Co2NiCu2 (P3m1)

The starting structure is that of Co (P6_3/mmc), with 2/5 of the Co replaced by Cu and 1/5 of the Co replaced by Ni in one ordered arrangement.

How was it computed?
Structure relaxed by PBEsol in the program VASP. Relaxed separately: the machine-learned potential PET-OMat-S.

Computing times, on virtual CPUs of a shared server
Method | k-points | One run
PBEsol (VASP) | 15×15×2 | 4.3 min on 8 CPUs
PET-OMat-S | n/a | under 1 s on 1 CPU
One run is the wall time to compute the 10-atom cell from scratch, at fixed geometry with those k-points, plus any analysis of its bands, orbitals and charges, which differs between methods.

The density of states is a broadened average over interpolated bands, and can be 20% or more from the value at the Fermi level itself. The spins were started parallel, and another order may lie lower.

Where are the atoms?
The crystal is trigonal (P3m1). Its primitive cell in POSCAR format:
Co2NiCu2
1.0
2.473 0 0
-1.2365 2.1417 0
0 0 20.2972
Co Ni Cu
4 2 4
Direct
0.6667 0.3333 0.157
0.3333 0.6667 0.4496
0.6667 0.3333 0.5468
0.3333 0.6667 0.6422
0.3333 0.6667 0.2531
0.6667 0.3333 0.3524
0.3333 0.6667 0.0546
0.6667 0.3333 0.7448
0.3333 0.6667 0.8481
0.6667 0.3333 0.9514

What is known of its stability?
At 0 K, PET-OMat-S finds no imaginary vibration at the zone centre. In PBEsol it is unstable against its elements.

What does the calculation predict?
Formation energy (eV/atom): PBEsol gives 0.034, PET-OMat-S gives 0.033
Bulk modulus (GPa): PET-OMat-S gives 168
Density of states within 0.4 eV of E_F (states/eV per atom): PBEsol gives 0.85

In Quantum ESPRESSO, PBEsol converged to another spin state.